Relaxed structures: TiRuGe

One point defect at a time was put into TiRuGe: Ge-on-Ti antisite; Ru-on-Ti antisite; Ru vacancy. The perfect cell has 24 atoms. Its lattice was held, and the atoms relaxed.

TiRuGe (Pnma), relaxed in r2SCAN:
{"group": "Pnma", "cell": {"a": 6.089, "b": 4.018, "c": 7.4}, "sites": [["Ge", "4c", 0.2274, 0.75, 0.3716], ["Ru", "4c", 0.1687, 0.25, 0.5506], ["Ti", "4c", 0.0244, 0.25, 0.185]]}

TiRuGe (Pnma), relaxed in PBEsol:
{"group": "Pnma", "cell": {"a": 5.998, "b": 3.984, "c": 7.434}, "sites": [["Ge", "4c", 0.2315, 0.75, 0.3703], ["Ru", "4c", 0.1696, 0.25, 0.551], ["Ti", "4c", 0.032, 0.25, 0.183]]}

A neutral Ge-on-Ti antisite in TiRuGe (Pnma), 24-atom cell, relaxed in r2SCAN:
24
Lattice="-6.0889 4.0184 0 6.0889 4.0184 0 0 -4.0184 -7.4" pbc="T T T"
Ru 4.04 1.005 -7.232
Ru -2.067 1.005 -6.987
Ge -4.433 1.005 -6.356
Ge 1.734 1.005 -6.349
Ti -0.14 -1.047 -6.097
Ti -0.14 3.057 -6.097
Ti -3.199 2.943 -4.971
Ti 2.89 3.085 -4.971
Ge -1.184 1.005 -4.801
Ge 4.697 1.005 -4.725
Ru 1.103 1.005 -4.021
Ru 1.069 5.023 -3.965
Ru -1.068 -0.988 -3.373
Ru -1.068 2.997 -3.373
Ge -2.691 1.005 -2.656
Ge -4.778 3.04 -2.653
Ge 1.311 2.987 -2.653
Ti 3.162 1.005 -2.364
Ti 0.049 1.005 -1.333
Ti 0.311 5.023 -1.266
Ge 4.373 2.922 -0.991
Ge -1.716 3.105 -0.991
Ru -4.172 3.047 -0.287
Ru 1.917 2.981 -0.287

A neutral Ge-on-Ti antisite in TiRuGe (Pnma), 24-atom cell, relaxed in PBEsol:
24
Lattice="-5.9985 3.9845 0 5.9985 3.9845 0 0 -3.9845 -7.4338" pbc="T T T"
Ru 3.974 0.996 -7.252
Ru -2.031 0.996 -7.016
Ge -4.394 0.996 -6.378
Ge 1.682 0.996 -6.377
Ti -0.173 -1.029 -6.131
Ti -0.173 3.021 -6.131
Ti -3.184 2.918 -4.99
Ti 2.814 3.058 -4.99
Ge -1.198 0.996 -4.808
Ge 4.604 0.996 -4.769
Ru 1.088 0.996 -4.047
Ru 1.038 4.981 -3.991
Ru -1.062 -0.988 -3.386
Ru -1.062 2.981 -3.386
Ge -4.685 3.019 -2.669
Ge 1.313 2.958 -2.669
Ge -2.669 0.996 -2.627
Ti 3.172 0.996 -2.393
Ti 0.105 0.996 -1.323
Ti 0.35 4.981 -1.275
Ge 4.347 2.898 -0.998
Ge -1.651 3.079 -0.998
Ru -4.101 3.025 -0.3
Ru 1.897 2.952 -0.3

A neutral Ru-on-Ti antisite in TiRuGe (Pnma), 24-atom cell, relaxed in r2SCAN:
24
Lattice="-6.0889 4.0184 0 6.0889 4.0184 0 0 -4.0184 -7.4" pbc="T T T"
Ru 3.98 1.005 -7.031
Ru -2.016 1.005 -6.864
Ge -4.51 1.005 -6.728
Ge 1.533 1.005 -6.418
Ti -0.162 -1.103 -5.893
Ti -0.162 3.112 -5.893
Ti -3.198 2.858 -5.198
Ti 2.891 3.17 -5.198
Ge 4.472 1.005 -4.574
Ge -1.357 1.005 -4.433
Ru 0.9 5.023 -4.334
Ru 1.139 1.005 -3.986
Ru -0.908 -1.075 -3.225
Ru -0.908 3.084 -3.225
Ge -4.552 2.904 -2.824
Ge 1.537 3.124 -2.824
Ru -2.916 1.005 -2.364
Ti 3.138 1.005 -2.136
Ti -0.043 1.005 -1.643
Ti 0.253 5.023 -1.433
Ge -1.621 3.027 -0.88
Ge 4.468 3 -0.88
Ru -4.025 2.934 -0.407
Ru 2.064 3.094 -0.407

A neutral Ru-on-Ti antisite in TiRuGe (Pnma), 24-atom cell, relaxed in PBEsol:
24
Lattice="-5.9985 3.9845 0 5.9985 3.9845 0 0 -3.9845 -7.4338" pbc="T T T"
Ru 3.927 0.996 -7.067
Ru -1.962 0.996 -6.888
Ge -4.471 0.996 -6.76
Ge 1.471 0.996 -6.445
Ti -0.209 -1.108 -5.933
Ti -0.209 3.101 -5.933
Ti -3.193 2.825 -5.218
Ti 2.806 3.152 -5.218
Ge 4.335 0.996 -4.596
Ge -1.339 0.996 -4.451
Ru 0.887 4.981 -4.341
Ru 1.16 0.996 -4.013
Ru -0.896 -1.077 -3.25
Ru -0.896 3.069 -3.25
Ge -4.46 2.878 -2.824
Ge 1.539 3.099 -2.824
Ru -2.848 0.996 -2.347
Ti 3.116 0.996 -2.135
Ti -0.011 0.996 -1.657
Ti 0.279 4.981 -1.426
Ge -1.559 3.007 -0.9
Ge 4.439 2.97 -0.9
Ru -3.953 2.907 -0.414
Ru 2.045 3.07 -0.414

A neutral Ru vacancy in TiRuGe (Pnma), 24-atom cell, relaxed in r2SCAN:
23
Lattice="-6.0889 4.0184 0 6.0889 4.0184 0 0 -4.0184 -7.4" pbc="T T T"
Ru 4.032 1.005 -6.994
Ge -4.027 1.005 -6.518
Ge 1.522 1.005 -6.508
Ti -0.005 -1.217 -5.925
Ti -0.005 3.226 -5.925
Ti 2.87 2.893 -5.09
Ti -3.219 3.135 -5.09
Ge -1.49 1.005 -4.828
Ge 4.606 1.005 -4.516
Ru 0.966 5.023 -4.246
Ru 0.905 1.005 -4.117
Ru -1.11 -0.927 -3.318
Ru -1.11 2.937 -3.318
Ge -4.733 2.985 -2.813
Ge 1.356 3.043 -2.813
Ti -2.734 1.005 -2.327
Ti 3.077 1.005 -2.187
Ti 0.17 5.023 -1.469
Ti 0.158 1.005 -1.313
Ge 4.474 2.88 -0.797
Ge -1.615 3.148 -0.797
Ru -4.083 3.006 -0.433
Ru 2.006 3.022 -0.433

A neutral Ru vacancy in TiRuGe (Pnma), 24-atom cell, relaxed in PBEsol:
23
Lattice="-5.9985 3.9845 0 5.9985 3.9845 0 0 -3.9845 -7.4338" pbc="T T T"
Ru 3.96 0.996 -7.012
Ge -3.951 0.996 -6.533
Ge 1.447 0.996 -6.521
Ti -0.037 -1.235 -5.973
Ti -0.037 3.227 -5.973
Ti 2.8 -0.853 -5.093
Ti 2.8 2.845 -5.093
Ge -1.482 0.996 -4.923
Ge 4.539 0.996 -4.529
Ru 0.989 4.981 -4.255
Ru 0.876 0.996 -4.125
Ru -1.092 -0.904 -3.317
Ru -1.092 2.897 -3.317
Ge -4.625 2.965 -2.816
Ge 1.373 3.011 -2.816
Ti -2.657 0.996 -2.378
Ti 3.071 0.996 -2.219
Ti 0.195 4.981 -1.498
Ti 0.194 0.996 -1.286
Ge 4.407 2.858 -0.804
Ge -1.592 3.119 -0.804
Ru -4.052 2.974 -0.432
Ru 1.946 3.003 -0.432
